Relaxed structures: Ge

Shear strain was applied to pure Ge between [11-20] and [1-100]. The strain is the decrease of the right angle between them, in hundredths of a radian. Only the atoms relaxed in the strained cells.

Ge (P63/mmc), relaxed in TPSS (VASP):
{"group": "P6_3/mmc", "cell": {"a": 4.06, "c": 13.308}, "sites": [["Ge", "4e", 0, 0, 0.0932], ["Ge", "4f", "1/3", "2/3", 0.1558]]}

Ge (P63/mmc), +1.5% shear strain between [11-20] and [1-100], relaxed in r2SCAN (VASP):
{"group": "P2_1/m", "cell": {"a": 3.978, "b": 13.142, "c": 4.004, "beta": 119.35}, "sites": [["Ge", "4f", 0.0001, 0.5932, 0.0007], ["Ge", "4f", 0.3335, 0.6559, 0.6649]]}

Ge (P63/mmc), +1.5% shear strain between [11-20] and [1-100], relaxed in PBEsol (GPAW):
{"group": "P2_1/m", "cell": {"a": 3.989, "b": 13.167, "c": 4.016, "beta": 119.35}, "sites": [["Ge", "4f", 0, 0.0932, 0.9999], ["Ge", "4f", 0.3334, 0.6559, 0.6639]]}

Ge (P63/mmc), +1.5% shear strain between [11-20] and [1-100], relaxed in TPSS (VASP):
{"group": "P2_1/m", "cell": {"a": 4.033, "b": 13.308, "c": 4.06, "beta": 119.35}, "sites": [["Ge", "4f", 0, 0.5933, 0.9999], ["Ge", "4f", 0.3334, 0.6558, 0.6639]]}

Ge (P63/mmc), +3% shear strain between [11-20] and [1-100], relaxed in r2SCAN (VASP):
{"group": "P2_1/m", "cell": {"a": 3.952, "b": 13.142, "c": 4.004, "beta": 118.71}, "sites": [["Ge", "4f", 0.0005, 0.5932, 0.0006], ["Ge", "4f", 0.3341, 0.6559, 0.6624]]}

Ge (P63/mmc), +3% shear strain between [11-20] and [1-100], relaxed in PBEsol (GPAW):
{"group": "P2_1/m", "cell": {"a": 3.963, "b": 13.167, "c": 4.016, "beta": 118.71}, "sites": [["Ge", "4f", 0, 0.5933, 0.0001], ["Ge", "4f", 0.3336, 0.6559, 0.6613]]}

Ge (P63/mmc), +3% shear strain between [11-20] and [1-100], relaxed in TPSS (VASP):
{"group": "P2_1/m", "cell": {"a": 4.007, "b": 13.308, "c": 4.06, "beta": 118.71}, "sites": [["Ge", "4f", 0.0001, 0.5933, 0], ["Ge", "4f", 0.3336, 0.6558, 0.6614]]}

Ge (P63/mmc), +4.5% shear strain between [11-20] and [1-100], relaxed in r2SCAN (VASP):
{"group": "P2_1/m", "cell": {"a": 3.926, "b": 13.142, "c": 4.005, "beta": 118.05}, "sites": [["Ge", "4f", 0.0002, 0.5932, 0], ["Ge", "4f", 0.334, 0.6559, 0.6593]]}

Ge (P63/mmc), +4.5% shear strain between [11-20] and [1-100], relaxed in PBEsol (GPAW):
{"group": "P2_1/m", "cell": {"a": 3.937, "b": 13.167, "c": 4.016, "beta": 118.05}, "sites": [["Ge", "4f", 0, 0.5933, 0.9999], ["Ge", "4f", 0.3338, 0.6558, 0.6585]]}

Ge (P63/mmc), +4.5% shear strain between [11-20] and [1-100], relaxed in TPSS (VASP):
{"group": "P2_1/m", "cell": {"a": 3.981, "b": 13.308, "c": 4.061, "beta": 118.05}, "sites": [["Ge", "4f", 0.0001, 0.5933, 0.9998], ["Ge", "4f", 0.3339, 0.6558, 0.6587]]}
